Relaxed structures: TeO2

In TeO2, every O atom was replaced by S or Se. Each began in the structure of TeO2, and the atoms and the lattice relaxed within its symmetry.

TeO2 (P41212), relaxed in LDA (GPAW):
{"group": "P4_12_12", "cell": {"a": 4.722, "c": 7.362}, "sites": [["O", "8b", 0.1396, 0.2499, 0.1916], ["Te", "4a", 0.0146, 0.0146, 0]]}

TeS2 (P41212), relaxed in HSE06 (VASP):
{"group": "P4_12_12", "cell": {"a": 6.115, "c": 8.893}, "sites": [["S", "8b", 0.1175, 0.2747, 0.2091], ["Te", "4a", 0.0466, 0.0466, 0]]}

TeS2 (P41212), relaxed in PBEsol (VASP):
{"group": "P4_12_12", "cell": {"a": 5.879, "c": 8.711}, "sites": [["S", "8b", 0.1058, 0.2761, 0.2143], ["Te", "4a", 0.0211, 0.0211, 0]]}

TeS2 (P41212), relaxed in LDA (GPAW):
{"group": "P4_12_12", "cell": {"a": 5.767, "c": 8.638}, "sites": [["S", "8b", 0.103, 0.2763, 0.2143], ["Te", "4a", 0.0144, 0.0144, 0]]}

TeSe2 (P41212), relaxed in HSE06 (VASP):
{"group": "P4_12_12", "cell": {"a": 6.388, "c": 9.305}, "sites": [["Se", "8b", 0.1038, 0.2936, 0.2117], ["Te", "4a", 0.0463, 0.0463, 0]]}

TeSe2 (P41212), relaxed in PBEsol (VASP):
{"group": "P4_12_12", "cell": {"a": 6.223, "c": 9.074}, "sites": [["Se", "8b", 0.0969, 0.2917, 0.2197], ["Te", "4a", 0.0266, 0.0266, 0]]}

TeSe2 (P41212), relaxed in LDA (GPAW):
{"group": "P4_12_12", "cell": {"a": 6.112, "c": 9.009}, "sites": [["Se", "8b", 0.0957, 0.2891, 0.22], ["Te", "4a", 0.0213, 0.0213, 0]]}
